Relaxed structures: Co4Ni

In Co4Ni, a fraction x of the Co atoms was replaced by Cu. Every composition used one cell of 5 atoms with 4 of these sites, and the atoms and the lattice relaxed.

Co4Ni (I4/m), spin-polarized, relaxed in r2SCAN+rVV10:
{"group": "I4/m", "cell": {"a": 5.492, "c": 3.512}, "sites": [["Co", "8h", 0.1, 0.7011, 0.5], ["Ni", "2a", 0, 0, 0]]}

Co3CuNi (Cm), spin-polarized, relaxed in PBEsol:
{"group": "Cm", "cell": {"a": 7.772, "b": 3.484, "c": 5.495, "beta": 134.66}, "sites": [["Co", "2a", 0.0949, 0.5, 0.7979], ["Co", "2a", 0.2003, 0, 0.5959], ["Co", "2a", 0.3073, 0.5, 0.4098], ["Cu", "2a", 0.4, 0, 0.1985], ["Ni", "2a", 0.4974, 0.5, 0.9979]]}

Co3CuNi (Cm), spin-polarized, relaxed in r2SCAN+rVV10:
{"group": "Cm", "cell": {"a": 7.75, "b": 3.538, "c": 5.485, "beta": 134.36}, "sites": [["Co", "2a", 0.0942, 0.5, 0.797], ["Co", "2a", 0.1993, 0, 0.594], ["Co", "2a", 0.3086, 0.5, 0.4123], ["Cu", "2a", 0.3977, 0, 0.1943], ["Ni", "2a", 0.0001, 0, 0.0025]]}

Co3CuNi (Cm), spin-polarized, relaxed in HSE12s:
{"group": "Cm", "cell": {"a": 8.169, "b": 3.781, "c": 5.668, "beta": 133.39}, "sites": [["Co", "2a", 0.0929, 0.5, 0.7894], ["Co", "2a", 0.2028, 0, 0.6041], ["Co", "2a", 0.3016, 0.5, 0.4066], ["Cu", "2a", 0.3915, 0, 0.1852], ["Ni", "2a", 0.0113, 0, 0.0146]]}

Co2Cu2Ni (C2/m), spin-polarized, relaxed in PBEsol:
{"group": "C2/m", "cell": {"a": 7.784, "b": 3.485, "c": 5.51, "beta": 133.92}, "sites": [["Co", "4i", 0.1991, 0, 0.5887], ["Cu", "4i", 0.1022, 0.5, 0.803], ["Ni", "2a", 0, 0, 0]]}

Co2Cu2Ni (C2/m), spin-polarized, relaxed in r2SCAN+rVV10:
{"group": "C2/m", "cell": {"a": 7.759, "b": 3.512, "c": 5.468, "beta": 133.02}, "sites": [["Co", "4i", 0.2005, 0, 0.5883], ["Cu", "4i", 0.1035, 0.5, 0.8036], ["Ni", "2a", 0, 0, 0]]}

Co2Cu2Ni (C2/m), spin-polarized, relaxed in HSE06 (doubtful: it relaxed to a cell whose proportions differ from the given one's by over 8%):
{"group": "C2/m", "cell": {"a": 7.695, "b": 3.857, "c": 5.314, "beta": 129.57}, "sites": [["Co", "4i", 0.1993, 0, 0.596], ["Cu", "4i", 0.104, 0.5, 0.8026], ["Ni", "2a", 0, 0, 0]]}

CoCu3Ni (Cm), spin-polarized, relaxed in PBEsol:
{"group": "Cm", "cell": {"a": 7.831, "b": 3.523, "c": 5.561, "beta": 134.5}, "sites": [["Co", "2a", 0.1045, 0.5, 0.8095], ["Cu", "2a", 0.2005, 0, 0.5999], ["Cu", "2a", 0.3003, 0.5, 0.3999], ["Cu", "2a", 0.3998, 0, 0.2009], ["Ni", "2a", 0.4949, 0.5, 0.9897]]}

CoCu3Ni (Cm), spin-polarized, relaxed in r2SCAN+rVV10:
{"group": "Cm", "cell": {"a": 7.632, "b": 3.618, "c": 5.378, "beta": 131.61}, "sites": [["Co", "2a", 0.1031, 0.5, 0.8079], ["Cu", "2a", 0.2001, 0, 0.5998], ["Cu", "2a", 0.2985, 0.5, 0.3984], ["Cu", "2a", 0.4018, 0, 0.2023], ["Ni", "2a", 0.4965, 0.5, 0.9916]]}

CoCu3Ni (Cm), spin-polarized, relaxed in HSE12s (doubtful):
{"group": "Cm", "cell": {"a": 7.514, "b": 3.946, "c": 5.204, "beta": 126.03}, "sites": [["Co", "2a", 0.1005, 0.5, 0.8005], ["Cu", "2a", 0.199, 0, 0.5982], ["Cu", "2a", 0.299, 0.5, 0.399], ["Cu", "2a", 0.4018, 0, 0.2023], ["Ni", "2a", 0.4997, 0.5, 0]]}

Cu4Ni (I4/m), relaxed in r2SCAN:
{"group": "I4/m", "cell": {"a": 5.604, "c": 3.561}, "sites": [["Cu", "8h", 0.1008, 0.7013, 0.5], ["Ni", "2a", 0, 0, 0]]}

Cu4Ni (I4/m), relaxed in PBEsol:
{"group": "I4/m", "cell": {"a": 5.587, "c": 3.548}, "sites": [["Cu", "8h", 0.1008, 0.7012, 0.5], ["Ni", "2a", 0, 0, 0]]}

Cu4Ni (I4/m), relaxed in r2SCAN+rVV10:
{"group": "I4/m", "cell": {"a": 5.581, "c": 3.546}, "sites": [["Cu", "8h", 0.1007, 0.7012, 0.5], ["Ni", "2a", 0, 0, 0]]}

Cu4Ni (I4/m), relaxed in HSE06:
{"group": "I4/m", "cell": {"a": 5.675, "c": 3.599}, "sites": [["Cu", "8h", 0.101, 0.7019, 0.5], ["Ni", "2a", 0, 0, 0]]}

Cu4Ni (I4/m), relaxed in HSE12s:
{"group": "I4/m", "cell": {"a": 5.697, "c": 3.601}, "sites": [["Cu", "8h", 0.101, 0.7022, 0.5], ["Ni", "2a", 0, 0, 0]]}
